Tetragonal CsTlSn2Cl6 from first principles

This crystal was modelled from CsRbPb2Br6 (P4/mmm; itself made from CsPbI3 by substitution) by replacing Br by Cl, then replacing Pb by Sn, then replacing Rb by Tl.

Method
PBEsol: plane-wave DFT (VASP), gave the structure
HSE06@PBE: hybrid DFT (GPAW), at the PBEsol geometry
PET-OMat-S: machine-learned potential, relaxed for itself
PBE: plane-wave DFT (ABINIT), at the PBEsol geometry

Computing times, on virtual CPUs of a shared server
Method | k-points | One run
PBEsol (VASP) | 5×5×3 | not given
PBE (ABINIT) | 5×5×3 | 3.2 min on 2 CPUs
HSE06@PBE (GPAW) | 3×3×2 | not given
PET-OMat-S | n/a | under 1 s on 1 CPU
One run is the wall time to compute the 10-atom cell from scratch, at fixed geometry with those k-points, plus any analysis of its bands, orbitals and charges, which differs between methods.

A machine-learned potential finds that this structure, once disturbed, distorts and gains at least 29 meV per atom. Spin-orbit coupling is left out of the properties listed below, though the crystal holds Tl.

Structure
Tetragonal, P4/mmm (No. 123), with a = 5.472 Å, c = 10.970 Å
Cl 4i (0, 1/2, 0.2362), 1a (0, 0, 0), 1b (0, 0, 1/2)
Tl 1c (1/2, 1/2, 0)
Cs 1d (1/2, 1/2, 1/2)
Sn 2g (0, 0, 0.2458)

Sn has 6 Cl at 2.70 to 2.79 Å.

Properties
Property | Method and value
Band gap (eV) | PBEsol gives 0.55, HSE06@PBE gives 1.05, PBE gives 0.65
Formation energy (eV/atom) | PBEsol gives −1.219, PET-OMat-S gives −1.385
Volume per atom (Å³) | PBEsol gives 32.85, PET-OMat-S gives 35.27
Harmonic-mean electron mass (m_e) | PBEsol gives 0.138
Harmonic-mean hole mass (m_e) | PBEsol gives 0.06

In PBEsol the gap is direct; the valence edge is mainly Cl p and Sn s; the conduction edge is mainly Sn p.

Stability
At 0 K, PET-OMat-S finds it unstable, with imaginary vibration at the zone centre (down to 38i cm⁻¹).